Relaxed structures: W2Re

Superlattices of W2Re and Nb2Re were built with (100) interfaces. Each has n planes of W and then n of Nb, and n was varied. Each stands free: its atoms and lattice relaxed, so the two kinds of layer share one in-plane lattice. The two pure crystals are given unstrained, in the same structure.

W2Re (Fmmm), relaxed in r2SCAN (VASP):
{"group": "Fmmm", "cell": {"a": 3.143, "b": 4.459, "c": 13.337}, "sites": [["Re", "4a", 0, 0, 0], ["W", "8i", 0, 0, 0.3342]]}

NbWRe (Cmmm), 1 + 1 superlattice, relaxed in PBEsol (VASP):
{"group": "Cmmm", "cell": {"a": 4.491, "b": 13.418, "c": 3.154}, "sites": [["Nb", "4i", 0, 0.3354, 0], ["Re", "2a", 0, 0, 0], ["Re", "2c", 0, 0.5, 0.5], ["W", "4j", 0, 0.1632, 0.5]]}

NbWRe (Cmme), 2 + 2 superlattice, relaxed in PBEsol (VASP):
{"group": "Cmme", "cell": {"a": 4.487, "b": 13.408, "c": 6.311}, "sites": [["Nb", "8m", 0, 0.0863, 0.1264], ["Re", "4g", 0, 0.25, 0.374], ["Re", "4g", 0, 0.25, 0.8706], ["W", "8m", 0, 0.0856, 0.622]]}

Nb2Re (Fmmm), relaxed in PBEsol (VASP):
{"group": "Fmmm", "cell": {"a": 3.189, "b": 4.554, "c": 13.511}, "sites": [["Nb", "8i", 0, 0, 0.3379], ["Re", "4a", 0, 0, 0]]}
